Crystal record: La2TaNbS8 (C2)

This crystal was built from LaNbO4 (C2/c) by replacing O by S, then replacing 50% of the Nb by Ta in an ordered pattern.

How was it computed?
We optimised the atoms and lattice with plane-wave HSE06 in our DFT code, keeping the symmetry. We then ran G0W0@HSE06 (VASP) on the result. For comparison we relaxed it with r2SCAN (our DFT code).

Computing times, on virtual CPUs of a shared AMD EPYC server
Method | k-points | One run
HSE06 (our DFT code) | 4×4×5 | 1.7 min on 4 CPUs
HSE06 (VASP) | 2×2×3 | not given
r2SCAN (our DFT code) | 4×4×5 | 2.2 min on 1 CPU
MS2 (GPAW) | 4×4×5 | not given
MS1 (VASP) | 4×4×5 | not given
RS-DDH (our DFT code) | 3×3×3 | 1.9 min on 1 CPU
G0W0@HSE06 (VASP) | 2×2×2 | not given
evGW0@r2SCAN (VASP) | 2×2×2 | not given
PBEsol+DMFT (w2dynamics) | 6×6×6 | not given
One run is the wall time to compute the 12-atom cell from scratch, at fixed geometry with those k-points, plus any analysis of its bands, orbitals and charges, which differs between methods. One run of RS-DDH (our DFT code) leaves out the run for its permittivity. Semilocal runs correct the energies, forces and stresses of HSE06 (VASP) for a coarse k-mesh, and a single run's time leaves them out. DMFT's k-points and times are for primitive cells, which can have fewer atoms, and one run covers its bands and all the iterations of its loop.

The G0W0@HSE06 gap is rough, as its basis and k-mesh aren't fully converged.

What does the calculation predict?
Method | Band gap (eV) | Volume per atom (Å³) | Harmonic-mean electron mass (m_e)
HSE06 | 1.29 | 23.41 | n/a
G0W0@HSE06 | 1.50 | n/a | n/a
r2SCAN | 0.91 | 23.61 | 0.570

In HSE06 the gap is indirect; the valence edge is mainly S p; the conduction edge is mainly Nb d and Ta d. The self-consistent evGW0@r2SCAN in the program VASP gives a band gap of 1.49 eV. PBEsol in our DFT code disagrees on the band gap, giving 0.42 eV. Local-orbital PBEsol in the program PySCF disagrees on the band gap, giving 0.52 eV. Dynamical mean-field theory (PBEsol+DMFT in w2dynamics; U = 3 eV and J = 0.48 eV on Nb d; a static U of 3 eV on S p; no 4f states) describes the paramagnet at 600 K. Such results depend on U and J, and a gap is typically 0.6 eV off. The paramagnet is an insulator, whose states are 2% Nb d just below the gap and 55% just above. It has a gap of about 0.8 eV and no large unscreened d moment.

What is known of its stability?
At 0 K, PBEsol in our DFT code finds no imaginary vibration at the zone centre.

Where are the atoms?
{"space_group": "C2 (No. 5)", "abc_angstrom": [8.152, 13.816, 6.178], "angles": [90, 126.14, 90], "sites": [["S", "4c", 0.3693, 0.7948, 0.1156], ["S", "4c", 0.3671, 0.2055, 0.613], ["S", "4c", 0.236, 0.4665, 0.472], ["S", "4c", 0.2608, 0.0343, 0.0282], ["Ta", "2b", 0, 0.5845, 0.5], ["Nb", "2a", 0, 0.4141, 0], ["La", "2b", 0, 0.129, 0.5], ["La", "2a", 0, 0.8703, 0]]}